Relaxed structures: Ti2NbVSi8

In Ti2NbVSi8, every Nb atom was replaced by Hf, Ta or W. Each began in the structure of Ti2NbVSi8, and the atoms and the lattice relaxed within its symmetry.

Ti2NbVSi8 (C222), relaxed in r2SCAN (VASP):
{"group": "C222", "cell": {"a": 8.199, "b": 8.5, "c": 4.735}, "sites": [["Nb", "2d", 0, 0, 0.5], ["Si", "4e", 0.1656, 0, 0], ["Si", "4f", 0.1578, 0.5, 0.5], ["Si", "8l", 0.0925, 0.2546, 0.7572], ["Ti", "4k", 0.25, 0.25, 0.2537], ["V", "2b", 0, 0.5, 0]]}

Ti2NbVSi8 (C222), relaxed in rev-vdW-DF2 (VASP):
{"group": "C222", "cell": {"a": 8.221, "b": 8.524, "c": 4.755}, "sites": [["Nb", "2d", 0, 0, 0.5], ["Si", "4e", 0.1666, 0, 0], ["Si", "4f", 0.1589, 0.5, 0.5], ["Si", "8l", 0.0913, 0.2547, 0.7571], ["Ti", "4k", 0.25, 0.25, 0.2536], ["V", "2b", 0, 0.5, 0]]}

Ti2HfVSi8 (C222), relaxed in PBE (GPAW):
{"group": "C222", "cell": {"a": 8.307, "b": 8.613, "c": 4.827}, "sites": [["Hf", "2d", 0, 0, 0.5], ["Si", "4e", 0.1719, 0, 0], ["Si", "4f", 0.1569, 0.5, 0.5], ["Si", "8l", 0.0896, 0.2579, 0.7588], ["Ti", "4k", 0.25, 0.25, 0.2534], ["V", "2b", 0, 0.5, 0]]}

Ti2HfVSi8 (C222), relaxed in rev-vdW-DF2 (VASP):
{"group": "C222", "cell": {"a": 8.284, "b": 8.579, "c": 4.813}, "sites": [["Hf", "2d", 0, 0, 0.5], ["Si", "4e", 0.1725, 0, 0], ["Si", "4f", 0.1574, 0.5, 0.5], ["Si", "8l", 0.0889, 0.258, 0.7588], ["Ti", "4k", 0.25, 0.25, 0.2532], ["V", "2b", 0, 0.5, 0]]}

Ti2HfVSi8 (C222), relaxed in PBEsol (CP2K):
{"group": "C222", "cell": {"a": 8.222, "b": 8.557, "c": 4.785}, "sites": [["Hf", "2d", 0, 0, 0.5], ["Si", "4e", 0.1728, 0, 0], ["Si", "4f", 0.1575, 0.5, 0.5], ["Si", "8l", 0.0885, 0.2579, 0.7586], ["Ti", "4k", 0.25, 0.25, 0.2532], ["V", "2b", 0, 0.5, 0]]}

Ti2TaVSi8 (C222), relaxed in r2SCAN (VASP):
{"group": "C222", "cell": {"a": 8.195, "b": 8.493, "c": 4.731}, "sites": [["Si", "4e", 0.1651, 0, 0], ["Si", "4f", 0.1579, 0.5, 0.5], ["Si", "8l", 0.0928, 0.2546, 0.7574], ["Ta", "2d", 0, 0, 0.5], ["Ti", "4k", 0.25, 0.25, 0.2542], ["V", "2b", 0, 0.5, 0]]}

Ti2TaVSi8 (C222), relaxed in PBE (GPAW):
{"group": "C222", "cell": {"a": 8.24, "b": 8.55, "c": 4.766}, "sites": [["Si", "4e", 0.1655, 0, 0], ["Si", "4f", 0.1586, 0.5, 0.5], ["Si", "8l", 0.0921, 0.2546, 0.7572], ["Ta", "2d", 0, 0, 0.5], ["Ti", "4k", 0.25, 0.25, 0.2541], ["V", "2b", 0, 0.5, 0]]}

Ti2TaVSi8 (C222), relaxed in rev-vdW-DF2 (VASP):
{"group": "C222", "cell": {"a": 8.219, "b": 8.519, "c": 4.753}, "sites": [["Si", "4e", 0.1662, 0, 0], ["Si", "4f", 0.1589, 0.5, 0.5], ["Si", "8l", 0.0916, 0.2548, 0.7574], ["Ta", "2d", 0, 0, 0.5], ["Ti", "4k", 0.25, 0.25, 0.2541], ["V", "2b", 0, 0.5, 0]]}

Ti2VWSi8 (C222), relaxed in PBE (GPAW):
{"group": "C222", "cell": {"a": 8.205, "b": 8.534, "c": 4.695}, "sites": [["Si", "4e", 0.1638, 0, 0], ["Si", "4f", 0.1575, 0.5, 0.5], ["Si", "8l", 0.0939, 0.2524, 0.7557], ["Ti", "4k", 0.25, 0.25, 0.2531], ["V", "2b", 0, 0.5, 0], ["W", "2d", 0, 0, 0.5]]}

Ti2VWSi8 (C222), relaxed in rev-vdW-DF2 (VASP):
{"group": "C222", "cell": {"a": 8.187, "b": 8.502, "c": 4.682}, "sites": [["Si", "4e", 0.1644, 0, 0], ["Si", "4f", 0.1576, 0.5, 0.5], ["Si", "8l", 0.0936, 0.2526, 0.7561], ["Ti", "4k", 0.25, 0.25, 0.2532], ["V", "2b", 0, 0.5, 0], ["W", "2d", 0, 0, 0.5]]}

Ti2VWSi8 (C222), relaxed in PBEsol (CP2K):
{"group": "C222", "cell": {"a": 8.114, "b": 8.49, "c": 4.658}, "sites": [["Si", "4e", 0.1651, 0, 0], ["Si", "4f", 0.1585, 0.5, 0.5], ["Si", "8l", 0.0927, 0.2526, 0.7559], ["Ti", "4k", 0.25, 0.25, 0.2533], ["V", "2b", 0, 0.5, 0], ["W", "2d", 0, 0, 0.5]]}
